NiTaN2 (P-6m2)

NiTaN2 was built from MnTaN2 (P-6m2; itself made from WC by substitution) by replacing Mn by Ni.

How was it computed?
Structure relaxed by PBE in the program VASP. Relaxed separately: the machine-learned potential PET-OMat-S.

Computing times, on virtual CPUs of a shared server
Method | k-points | One run
PBE (VASP) | 14×14×6 | 2.6 min on 1 CPU
PET-OMat-S | n/a | under 1 s on 1 CPU
One run is the wall time to compute the 4-atom cell from scratch, at fixed geometry with those k-points, plus any analysis of its bands, orbitals and charges, which differs between methods.

A machine-learned potential finds that this structure, once disturbed, distorts and gains at least 163 meV per atom. The density of states is a broadened average over interpolated bands, and can be 20% or more from the value at the Fermi level itself. The Fermi velocity is from interpolated bands, which at times puts it 10 to 20% too low. Bulk NiTaN2 was computed with parallel spins. At its relaxed geometry under PBE, the lower of two antiparallel starts ends within 15 meV per magnetic atom, so the true order is left open.

What does the calculation predict?
Property | PBE | PET-OMat-S
Formation energy (eV/atom) | −0.198 | −0.258
Spin moment per atom (μB) | 0.18 | n/a
Volume per atom (Å³) | 10.27 | 10.29
Density of states at E_F (states/eV per atom) | 0.82 | n/a
Mean Fermi velocity (10⁵ m/s) | 1.8 | n/a

It has no band gap in PBE, and the states at the Fermi level are mainly Ni d. Local-orbital PBE in the program SIESTA disagrees on the formation energy, giving −0.399 eV/atom.

What is known of its stability?
At 0 K, PET-OMat-S finds it unstable, with imaginary vibration at the zone centre (down to 163i cm⁻¹).

Where are the atoms?
The crystal is hexagonal (P-6m2). Its primitive cell in fractional coordinates:
a, b, c = 2.966, 2.966, 5.395 Å; α, β, γ = 90°, 90°, 120°
N 0.6667 0.3333 0.2388
N 0.6667 0.3333 0.7612
Ni 0 0 0.5
Ta 0 0 0